Monoclinic Sn6Se2S3 from first principles

Sn6Se2S3 was modelled from Pb6S5 (C2/m) by replacing Pb by Sn, then replacing 40% of the S by Se in an ordered pattern.

Structure relaxed by r2SCAN in the program VASP. Also run on that structure: the hybrid HSE06 (VASP). Relaxed separately: PBEsol (VASP) and the machine-learned potential PET-OMAD-S.

Computing times, on virtual CPUs of a shared Intel Xeon server
Method | k-points | One run
r2SCAN (VASP) | 6×6×5 | not given
r2SCAN (GPAW) | 6×6×5 | 8.7 min on 8 CPUs
PBEsol (VASP) | 6×6×5 | not given
HSE06 (VASP) | 6×6×6 | not given
PET-OMAD-S | n/a | under 1 s on 1 CPU
One run is the wall time to compute the 11-atom cell from scratch, at fixed geometry with those k-points, plus any analysis of its bands, orbitals and charges, which differs between methods. HSE06 (VASP) takes its exact exchange from every second k-point along each axis.

A machine-learned potential finds that this structure, once disturbed, distorts and gains at least 14 meV per atom. The formation energy's elemental references include the S8 molecule. HSE06 tends to make a metal's bands too wide and its moments too large, so a GGA is often nearer to measurement. The density of states is a broadened average over interpolated bands, and can be 20% or more from the value at the Fermi level itself.

The crystal is monoclinic, C2 (No. 5), with a = 7.168 Å, b = 12.970 Å, c = 6.718 Å, β = 112.9°. Its sites are S 2a (0, 0.9980, 0), 2a (0, 0.7193, 0), 2b (0, 0.1421, 1/2); Se 2a (0, 0.2842, 0), 2b (0, 0.8514, 1/2); Sn 4c (0.243, 0.5069, 0.242), 4c (0.227, 0.3490, 0.742), 4c (0.285, 0.1466, 0.256).

Property | Method and value
Formation energy (eV/atom) | r2SCAN gives −0.268, PBEsol gives −0.337, PET-OMAD-S gives −0.341
Volume per atom (Å³) | r2SCAN gives 26.16, PBEsol gives 24.57, PET-OMAD-S gives 24.54
Density of states within 0.4 eV of E_F (states/eV per atom) | r2SCAN gives 0.27, HSE06 gives 0.23, PBEsol gives 0.31

It has no band gap in r2SCAN, and the states at the Fermi level are mainly Sn p. It has none in HSE06 either.

At 0 K, PET-OMAD-S finds it unstable, with imaginary vibration at the zone centre (down to 69i cm⁻¹).